Relaxed structures: La2Zn6Ge3

Films of La2Zn6Ge3 with (10-10) faces were cut to different thicknesses. Each has the bulk's composition, and bare surfaces. The in-plane lattice was held at the bulk's, and all atoms relaxed.

La2Zn6Ge3 (P-62m), relaxed in r2SCAN:
{"group": "P-62m", "cell": {"a": 7.672, "c": 4.137}, "sites": [["Ge", "3g", 0, 0.6231, 0.5], ["La", "2c", "1/3", "2/3", 0], ["Zn", "3f", 0, 0.8127, 0], ["Zn", "3g", 0, 0.289, 0.5]]}

La2Zn6Ge3 (P-62m), relaxed in PBEsol:
{"group": "P-62m", "cell": {"a": 7.601, "c": 4.092}, "sites": [["Ge", "3g", 0, 0.6204, 0.5], ["La", "2c", "1/3", "2/3", 0], ["Zn", "3f", 0, 0.8116, 0], ["Zn", "3g", 0, 0.2869, 0.5]]}

The (10-10) surface of La2Zn6Ge3 (P-62m), 6.6 Å film, relaxed in r2SCAN:
11
Lattice="7.6721 0 0 0 4.1367 0 0 0 17.9977" pbc="T T F"
Ge 5.35 2.068 6.494
La 7.591 0 6.899
Zn 2.884 2.068 7.297
Zn 4.483 0 7.587
Zn 2.417 0 8.999
Ge 0.886 2.068 8.999
Zn 5.951 2.068 8.999
Zn 4.483 0 10.411
Zn 2.884 2.068 10.701
La 7.591 0 11.099
Ge 5.35 2.068 11.504

The (10-10) surface of La2Zn6Ge3 (P-62m), 6.6 Å film, relaxed in PBEsol:
11
Lattice="7.6014 0 0 0 4.0919 0 0 0 17.9977" pbc="T T F"
Ge 5.312 2.046 6.485
La 7.531 0 6.921
Zn 2.857 2.046 7.316
Zn 4.458 0 7.612
Zn 2.379 0 8.999
Ge 0.844 2.046 8.999
Zn 5.868 2.046 8.999
Zn 4.458 0 10.385
Zn 2.857 2.046 10.682
La 7.531 0 11.077
Ge 5.312 2.046 11.513

The (10-10) surface of La2Zn6Ge3 (P-62m), 13.2 Å film, relaxed in r2SCAN:
22
Lattice="7.6721 0 0 0 4.1367 0 0 0 24.5809" pbc="T T F"
Ge 5.327 2.068 6.42
La 7.562 0 6.906
Zn 2.937 2.068 7.355
Zn 4.498 0 7.603
Zn 5.997 2.068 8.944
Ge 0.911 2.068 8.964
Zn 2.402 0 9.069
Zn 4.61 0 10.17
Zn 2.715 2.068 10.891
La 7.644 0 11.21
Ge 5.266 2.068 11.465
Ge 1.43 2.068 13.116
La 3.808 0 13.371
Zn 6.551 2.068 13.689
Zn 0.774 0 14.411
Zn 6.238 0 15.512
Zn 2.161 2.068 15.637
Ge 4.747 2.068 15.617
Zn 0.662 0 16.978
Zn 6.773 2.068 17.226
La 3.726 0 17.675
Ge 1.491 2.068 18.161

The (10-10) surface of La2Zn6Ge3 (P-62m), 13.2 Å film, relaxed in PBEsol:
22
Lattice="7.6014 0 0 0 4.0919 0 0 0 24.5809" pbc="T T F"
Ge 5.296 2.046 6.445
La 7.512 0 6.966
Zn 2.886 2.046 7.391
Zn 4.453 0 7.62
Ge 0.877 2.046 9.018
Zn 5.923 2.046 8.965
Zn 2.37 0 9.098
Zn 4.577 0 10.182
Zn 2.707 2.046 10.89
La 7.574 0 11.231
Ge 5.233 2.046 11.486
Ge 1.432 2.046 13.095
La 3.774 0 13.35
Zn 6.507 2.046 13.691
Zn 0.776 0 14.399
Zn 6.171 0 15.483
Zn 2.123 2.046 15.616
Ge 4.678 2.046 15.563
Zn 0.653 0 16.961
Zn 6.687 2.046 17.19
La 3.711 0 17.615
Ge 1.495 2.046 18.135

The (10-10) surface of La2Zn6Ge3 (P-62m), 19.7 Å film, relaxed in r2SCAN:
33
Lattice="7.6721 0 0 0 4.1367 0 0 0 31.1641" pbc="T T F"
Ge 5.329 2.068 6.371
La 7.562 0 6.869
Zn 2.967 2.068 7.347
Zn 4.526 0 7.589
Ge 0.919 2.068 8.92
Zn 5.999 2.068 8.908
Zn 2.409 0 9.041
Zn 4.615 0 10.146
Zn 2.717 2.068 10.869
La 7.647 0 11.155
Ge 5.269 2.068 11.445
Ge 1.429 2.068 13.086
La 3.822 0 13.352
Zn 6.546 2.068 13.666
Zn 0.7 0 14.336
Zn 6.216 0 15.582
Zn 2.204 2.068 15.582
Ge 4.764 2.068 15.582
Zn 0.7 0 16.828
Zn 6.546 2.068 17.498
La 3.822 0 17.812
Ge 1.429 2.068 18.078
Ge 5.269 2.068 19.719
La 7.647 0 20.009
Zn 2.717 2.068 20.295
Zn 4.615 0 21.018
Zn 2.409 0 22.123
Ge 0.919 2.068 22.244
Zn 5.999 2.068 22.256
Zn 4.526 0 23.575
Zn 2.967 2.068 23.817
La 7.562 0 24.295
Ge 5.329 2.068 24.793

The (10-10) surface of La2Zn6Ge3 (P-62m), 19.7 Å film, relaxed in PBEsol:
33
Lattice="7.6014 0 0 0 4.0919 0 0 0 31.1641" pbc="T T F"
Ge 5.303 2.046 6.435
La 7.518 0 6.959
Zn 2.911 2.046 7.401
Zn 4.48 0 7.639
Ge 0.883 2.046 9.007
Zn 5.925 2.046 8.964
Zn 2.377 0 9.096
Zn 4.573 0 10.194
Zn 2.708 2.046 10.896
La 7.576 0 11.207
Ge 5.232 2.046 11.496
Ge 1.429 2.046 13.092
La 3.788 0 13.37
Zn 6.494 2.046 13.698
Zn 0.702 0 14.342
Zn 6.153 0 15.582
Zn 2.171 2.046 15.582
Ge 4.702 2.046 15.582
Zn 0.702 0 16.822
Zn 6.494 2.046 17.466
La 3.788 0 17.794
Ge 1.429 2.046 18.072
Ge 5.232 2.046 19.668
La 7.576 0 19.957
Zn 2.708 2.046 20.268
Zn 4.573 0 20.97
Zn 2.377 0 22.068
Ge 0.883 2.046 22.157
Zn 5.925 2.046 22.2
Zn 4.48 0 23.525
Zn 2.911 2.046 23.763
La 7.518 0 24.205
Ge 5.303 2.046 24.729
